Relaxed structures: Pb3V2O8

In Pb3V2O8, every V atom was replaced by P, Nb or Ta. Each began in the structure of Pb3V2O8, and the atoms and the lattice relaxed within its symmetry.

Pb3V2O8 (C2), relaxed in PBE (CP2K):
{"group": "C2", "cell": {"a": 9.549, "b": 6.444, "c": 7.603, "beta": 115.88}, "sites": [["O", "4c", 0.0191, 0.2776, 0.2856], ["O", "4c", 0.0354, 0.6987, 0.237], ["O", "4c", 0.2091, 0.5489, 0.6755], ["O", "4c", 0.2273, 0.4581, 0.0387], ["Pb", "2a", 0, 0.9882, 0], ["Pb", "4c", 0.2307, 0.9372, 0.6223], ["V", "4c", 0.0969, 0.4971, 0.7989]]}

Pb3P2O8 (C2), relaxed in PBE (CP2K):
{"group": "C2", "cell": {"a": 9.217, "b": 6.181, "c": 7.511, "beta": 111.78}, "sites": [["O", "4c", 0.0003, 0.288, 0.7258], ["O", "4c", 0.0114, 0.6905, 0.2397], ["O", "4c", 0.2098, 0.4669, 0.0146], ["O", "4c", 0.2186, 0.5327, 0.6905], ["P", "4c", 0.1049, 0.494, 0.7994], ["Pb", "2a", 0, 0.9881, 0], ["Pb", "4c", 0.2421, 0.9456, 0.6479]]}

Pb3Nb2O8 (C2), relaxed in PBE (CP2K):
{"group": "C2", "cell": {"a": 10.162, "b": 6.59, "c": 7.734, "beta": 119.93}, "sites": [["Nb", "4c", 0.09, 0.5019, 0.799], ["O", "4c", 0.038, 0.274, 0.2883], ["O", "4c", 0.0479, 0.7101, 0.233], ["O", "4c", 0.1909, 0.5557, 0.6564], ["O", "4c", 0.2417, 0.4484, 0.0577], ["Pb", "2a", 0, 0.9923, 0], ["Pb", "4c", 0.2178, 0.9255, 0.5966]]}

Pb3Nb2O8 (C2), held on the lattice of Pb3V2O8, relaxed in PBEsol (VASP):
{"group": "C2", "cell": {"a": 9.355, "b": 6.238, "c": 7.437, "beta": 116.99}, "sites": [["Nb", "4c", 0.0961, 0.506, 0.8055], ["O", "4c", 0.034, 0.2734, 0.3071], ["O", "4c", 0.067, 0.703, 0.2214], ["O", "4c", 0.1922, 0.5673, 0.6449], ["O", "4c", 0.2488, 0.8917, 0.9504], ["Pb", "2a", 0, 0.0053, 0], ["Pb", "4c", 0.2075, 0.9677, 0.5967]]}

Pb3Nb2O8 (C2), held on the lattice of Pb3V2O8, relaxed in PBE (CP2K):
{"group": "C2", "cell": {"a": 9.545, "b": 6.44, "c": 7.604, "beta": 115.81}, "sites": [["Nb", "4c", 0.0929, 0.5004, 0.8], ["O", "4c", 0.0333, 0.2707, 0.3028], ["O", "4c", 0.0595, 0.7033, 0.2253], ["O", "4c", 0.195, 0.5655, 0.6486], ["O", "4c", 0.2436, 0.415, 0.0458], ["Pb", "2a", 0, 0.9977, 0], ["Pb", "4c", 0.2134, 0.958, 0.6056]]}
